Mg4La2Zn3Hg (Amm2)

Mg4La2Zn3Hg was built from Mg2LaZn2 (I4/mmm) by replacing 25% of the Zn by Hg in an ordered pattern.

PBEsol: plane-wave DFT (our DFT code), gave the structure
PET-OMat-S: machine-learned potential, relaxed for itself
r2SCAN: meta-GGA DFT (our DFT code), relaxed for itself

Computing times, on virtual CPUs of a shared AMD EPYC server
Method | k-points | One run
PBEsol (our DFT code) | 5×5×5 | 47 s on 1 CPU
r2SCAN (our DFT code) | 5×5×5 | 46 s on 1 CPU
PET-OMat-S | n/a | under 1 s on 1 CPU
One run is the wall time to compute the 10-atom cell from scratch, at fixed geometry with those k-points, plus any analysis of its bands, orbitals and charges, which differs between methods.

The density of states is a broadened average over interpolated bands, and can be 20% or more from the value at the Fermi level itself.

data_Mg4La2Zn3Hg
_symmetry_space_group_name_H-M 'Amm2'
_symmetry_Int_Tables_number 38
_cell_length_a 6.146
_cell_length_b 6.154
_cell_length_c 12.124
_cell_angle_alpha 90
_cell_angle_beta 90
_cell_angle_gamma 90
loop_
_atom_site_label
_atom_site_fract_x
_atom_site_fract_y
_atom_site_fract_z
Mg1 0.2451 0.2481 0.2479
Hg1 0.5 0 0.8936
Zn1 0 0 0.3974
Zn2 0 0 0.6015
Zn3 0.5 0 0.1098
La1 0 0 0.003
La2 0.5 0 0.503

Property | Method and value
Formation energy (eV/atom) | PBEsol gives −0.261, PET-OMat-S gives −0.275, r2SCAN gives −0.300
Volume per atom (Å³) | PBEsol gives 22.93, PET-OMat-S gives 23.83, r2SCAN gives 23.56
Density of states within 0.4 eV of E_F (states/eV per atom) | PBEsol gives 0.77, r2SCAN gives 0.71

It has no band gap in PBEsol. Local-orbital PBEsol in the program CP2K has no result, as it failed a test of convergence.

At 0 K, PBEsol finds it unstable against strain.